Relaxed structures: HfS3

In HfS3, one S atom in 24 (site 2 of 3) was replaced by Cr, Ag or Pb. All runs used one cell of 32 atoms, in which the atoms and the lattice relaxed.

HfS3 (P21/m), relaxed in vdW-DF3-opt1 (Quantum ESPRESSO):
{"group": "P2_1/m", "cell": {"a": 5.068, "b": 3.578, "c": 8.931, "beta": 97.26}, "sites": [["Hf", "2e", 0.2158, 0.25, 0.3442], ["S", "2e", 0.0328, 0.25, 0.829], ["S", "2e", 0.2623, 0.75, 0.5543], ["S", "2e", 0.3818, 0.75, 0.168]]}

Cr substituting for S (site 2 of 3) in HfS3 (P21/m), 1 in 24, spin-polarized, relaxed in r2SCAN+rVV10 (our DFT code):
32
Lattice="4.9499 7.1656 0.5663 4.9499 -7.1656 0.5663 -4.7659 0 -9.5942" pbc="T T T"
Cr 1.831 2.687 -8.623
S -2.09 0.892 -7.787
S -2.025 -2.741 -7.724
S 0.61 -6.258 -7.498
S 0.61 -2.699 -7.498
S 0.504 0.933 -7.452
S 0.504 4.441 -7.452
S 2.86 -2.683 -7.22
S 2.924 0.95 -7.158
Hf 1.561 -4.478 -5.885
Hf 1.556 -0.889 -5.906
Hf 1.556 6.264 -5.906
Hf 1.534 2.687 -5.741
S -1.031 -0.96 -5.206
S 3.905 -4.478 -4.6
S 3.919 -0.831 -4.639
S 3.924 2.687 -4.544
S 1.346 -2.682 -3.984
S 1.321 0.881 -3.925
S 1.321 4.493 -3.925
S 6.295 0.89 -3.418
Hf 3.697 -6.333 -2.832
Hf 3.697 -2.624 -2.832
Hf 3.72 0.894 -2.724
Hf 3.72 4.48 -2.724
S 2.467 -0.931 -1.353
S 2.558 2.687 -1.255
S 3.473 -4.478 -1.189
S 4.519 -0.935 -1.055
S 4.655 2.687 -1.083
S 4.519 6.309 -1.055
S 7.417 -0.861 -0.787

Cr substituting for S (site 2 of 3) in HfS3 (P21/m), 1 in 24, spin-polarized, relaxed in rVV10 (our DFT code):
32
Lattice="5.0338 7.2376 0.5129 5.0338 -7.2376 0.5129 -4.7476 0 -9.5554" pbc="T T T"
Cr 1.865 2.714 -8.659
S -2.116 0.899 -7.805
S 0.648 -6.319 -7.549
S 0.648 -2.728 -7.549
S 0.527 0.961 -7.497
S 0.527 4.467 -7.497
S 2.918 -2.708 -7.292
S 2.997 0.978 -7.232
S 2.997 4.45 -7.232
Hf 1.617 -0.89 -5.952
Hf 1.617 6.318 -5.952
Hf 1.627 -4.523 -5.919
Hf 1.6 2.714 -5.757
S -1.001 -0.964 -5.21
S 4.033 -0.845 -4.697
S 4.025 -4.523 -4.64
S 4.048 2.714 -4.593
S 1.436 -2.695 -4.008
S 1.405 0.892 -3.922
S 1.405 4.536 -3.922
S 6.469 0.885 -3.495
Hf 3.829 -6.396 -2.855
Hf 3.829 -2.651 -2.855
Hf 3.875 0.895 -2.759
Hf 3.875 4.533 -2.759
S 2.604 -0.925 -1.36
S 3.436 -4.523 -1.211
S 2.758 2.714 -1.229
S 4.688 -0.954 -1.065
S 4.894 2.714 -1.132
S 4.688 6.383 -1.065
S 7.638 -0.884 -0.847

Ag substituting for S (site 2 of 3) in HfS3 (P21/m), 1 in 24, relaxed in r2SCAN+rVV10 (our DFT code):
32
Lattice="5.0169 7.1904 0.0414 5.0169 -7.1904 0.0414 -3.9074 0 -9.0004" pbc="T T T"
S -2.029 0.889 -7.474
S 0.777 -2.692 -7.422
S 2.988 -2.687 -7.432
S 0.76 0.889 -7.422
S 2.991 0.906 -7.435
S 5.793 0.894 -7.381
S 0.76 4.504 -7.422
S 2.991 4.487 -7.435
Hf 1.877 -4.494 -5.951
Hf 1.871 -0.915 -5.931
Hf 1.847 2.696 -5.929
Hf 1.871 6.307 -5.931
S 4.358 -4.494 -4.974
S -0.648 -0.959 -5.015
S 4.369 -0.839 -4.973
S 4.362 2.696 -4.926
S 1.859 -2.721 -4.02
S 1.838 0.908 -4.032
S 6.876 0.923 -3.978
S 1.838 4.485 -4.032
Hf 4.354 -2.643 -3.166
Hf -0.663 0.845 -3.207
Hf 4.33 0.901 -3.08
Hf 4.33 4.492 -3.08
S 0.366 -0.89 -1.593
S 5.383 -0.907 -1.551
S 5.381 2.696 -1.565
S 4.681 -4.494 -1.529
S 3.309 -0.954 -1.529
S 8.326 -0.844 -1.487
S 3.285 2.696 -1.495
Ag 7.587 2.696 -0.284

Ag substituting for S (site 2 of 3) in HfS3 (P21/m), 1 in 24, relaxed in rVV10 (our DFT code):
32
Lattice="5.0782 7.275 0.0692 5.0782 -7.275 0.0692 -4.0042 0 -9.0935" pbc="T T T"
S -2.058 0.9 -7.556
S 0.773 -2.723 -7.488
S 3.02 -2.718 -7.487
S 0.753 0.897 -7.483
S 3.02 0.92 -7.488
S 3.02 4.536 -7.488
S 0.753 4.559 -7.483
S 5.852 0.904 -7.419
Hf 1.881 -4.547 -5.996
Hf 1.875 -0.927 -5.975
Hf 1.845 2.728 -5.968
Hf 1.875 6.383 -5.975
S -0.679 -0.969 -5.054
S 4.381 -4.547 -4.983
S 4.399 -0.85 -4.985
S 4.387 2.728 -4.939
S 1.829 0.915 -4.052
S 1.829 4.541 -4.052
S 1.852 -2.754 -4.037
S 6.931 0.935 -3.968
Hf 4.371 -2.672 -3.154
Hf -0.707 0.853 -3.223
Hf 4.343 0.912 -3.071
Hf 4.343 4.544 -3.071
S 0.329 -0.907 -1.589
S 4.774 -4.547 -1.514
S 3.3 -0.966 -1.504
S 5.407 -0.912 -1.52
S 3.274 2.728 -1.467
S 5.405 2.728 -1.545
S 8.379 -0.853 -1.434
Ag 7.678 2.728 -0.309

Pb substituting for S (site 2 of 3) in HfS3 (P21/m), 1 in 24, relaxed in r2SCAN+rVV10 (our DFT code):
32
Lattice="5.0129 7.1654 -0.1379 5.0129 -7.1654 -0.1379 -3.5978 0 -9.2496" pbc="T T T"
S 5.767 0.905 -7.797
S 0.754 -2.697 -7.659
S 3.136 -2.678 -7.722
S 0.712 0.872 -7.662
S 3.065 0.885 -7.723
S 0.712 4.502 -7.662
S 3.065 4.489 -7.723
S -1.877 0.886 -7.584
Hf 6.981 -0.889 -6.37
Hf 2.006 -4.478 -6.237
Hf 1.968 -0.902 -6.232
Hf 1.922 2.687 -6.248
S 4.491 -4.478 -5.332
S 4.502 -0.82 -5.333
S 4.489 2.687 -5.272
S -0.511 -0.972 -5.195
S 7.035 0.926 -4.43
S 2.022 -2.718 -4.292
S 2.004 0.89 -4.335
S 2.004 4.484 -4.335
Hf 4.561 -2.616 -3.565
Hf -0.451 0.825 -3.427
Hf 4.494 0.901 -3.436
Hf 4.494 4.473 -3.436
S 5.139 -4.478 -1.972
S 8.556 -0.771 -1.969
S 5.61 -0.898 -1.925
S 5.533 2.687 -1.909
S 3.543 -1.021 -1.832
S 0.597 -0.893 -1.787
S 3.449 2.687 -1.818
Pb 8.089 2.687 -0.323

Pb substituting for S (site 2 of 3) in HfS3 (P21/m), 1 in 24, relaxed in rVV10 (our DFT code):
32
Lattice="5.0865 7.2457 -0.1389 5.0865 -7.2457 -0.1389 -3.6498 0 -9.2821" pbc="T T T"
S 3.178 -2.706 -7.775
S 3.112 0.893 -7.772
S 5.861 0.916 -7.846
S 3.112 4.542 -7.772
S 0.775 -2.727 -7.707
S 0.727 0.88 -7.716
S 0.727 4.554 -7.716
S -1.908 0.895 -7.637
Hf 7.086 -0.9 -6.403
Hf 2.04 -4.529 -6.269
Hf 1.999 -0.912 -6.264
Hf 1.949 2.717 -6.284
S 4.557 -4.529 -5.353
S 4.571 -0.829 -5.352
S 4.554 2.717 -5.289
S -0.516 -0.983 -5.214
S 7.142 0.94 -4.435
S 2.055 -2.751 -4.296
S 2.033 0.898 -4.346
S 2.033 4.537 -4.346
Hf 4.631 -2.644 -3.565
Hf -0.455 0.832 -3.426
Hf 4.551 0.912 -3.433
Hf 4.551 4.523 -3.433
S 5.261 -4.529 -1.971
S 5.689 -0.903 -1.901
S 8.676 -0.769 -1.946
S 5.597 2.717 -1.892
S 3.589 -1.042 -1.808
S 0.602 -0.908 -1.762
S 3.479 2.717 -1.794
Pb 8.199 2.717 -0.373

Pb substituting for S (site 2 of 3) in HfS3 (P21/m), 1 in 24, relaxed in vdW-DF3-opt1 (Quantum ESPRESSO):
32
Lattice="4.9262 7.1595 -0.1275 4.9262 -7.1595 -0.1275 -3.5558 0 -9.2852" pbc="T T T"
S 5.633 0.89 -7.801
S 0.706 -2.68 -7.673
S 3.067 -2.678 -7.738
S 0.688 0.879 -7.68
S 3.033 0.88 -7.732
S 0.688 4.491 -7.68
S 3.033 4.489 -7.732
S -1.859 0.889 -7.61
Hf 6.851 -0.892 -6.359
Hf 1.942 -4.475 -6.241
Hf 1.925 -0.898 -6.231
Hf 1.887 2.685 -6.245
S 4.397 -4.475 -5.308
S 4.414 -0.822 -5.341
S 4.397 2.685 -5.258
S -0.512 -0.968 -5.214
S 6.892 0.933 -4.439
S 1.966 -2.723 -4.312
S 1.959 0.894 -4.347
S 1.959 4.476 -4.347
Hf 4.463 -2.579 -3.515
Hf -0.464 0.789 -3.388
Hf 4.41 0.873 -3.389
Hf 4.41 4.497 -3.389
S 5.122 -4.475 -1.984
S 5.65 -0.886 -1.975
S 8.211 -0.804 -2.024
S 3.285 -0.986 -1.896
S 5.467 2.685 -1.92
S 0.724 -0.904 -1.847
S 3.358 2.685 -1.796
Pb 3.043 -4.475 -0.235
